Monoclinic Mg2Pd2Ga3 from first principles

This crystal was built from Mg2Ir2Ga3 (C2/m) by replacing Ir by Ni, then replacing Ni by Pd.

How was it computed?
The geometry is from r2SCAN (VASP, 500 eV cutoff) under symmetry constraints. Values from the machine-learned potential SevenNet-l3i5 follow a separate relaxation.

Computing times, on virtual CPUs of a shared AMD EPYC server
Method | k-points | One run
r2SCAN (VASP) | 11×11×7 | not given
r2SCAN (GPAW) | 11×11×7 | 19 min on 8 CPUs
TM (VASP) | 11×11×7 | not given
SevenNet-l3i5 | n/a | under 1 s on 1 CPU
One run is the wall time to compute the 7-atom cell from scratch, at fixed geometry with those k-points, plus any analysis of its bands, orbitals and charges, which differs between methods.

The density of states is a broadened average over interpolated bands, and can be 20% or more from the value at the Fermi level itself.

Where are the atoms?
The crystal is monoclinic (C2/m). Its primitive cell in fractional coordinates:
a, b, c = 5.077, 5.077, 6.676 Å; α, β, γ = 109.09°, 109.09°, 47.57°
Mg 0.3443 0.3443 0.2106
Mg 0.6557 0.6557 0.7894
Ga 0 0 0
Ga 0.1302 0.1302 0.4556
Ga 0.8698 0.8698 0.5444
Pd 0.3686 0.3686 0.7975
Pd 0.6314 0.6314 0.2025

What is known of its stability?
At 0 K, SevenNet-l3i5 finds no imaginary vibration in a supercell of 56 atoms.

What does the calculation predict?
Property | Method and value
Formation energy (eV/atom) | r2SCAN gives −0.546, SevenNet-l3i5 gives −0.551
Volume per atom (Å³) | r2SCAN gives 16.95, SevenNet-l3i5 gives 17.46
Bulk modulus (GPa) | SevenNet-l3i5 gives 81
Density of states at E_F (states/eV per atom) | r2SCAN gives 0.27

It has no band gap in r2SCAN.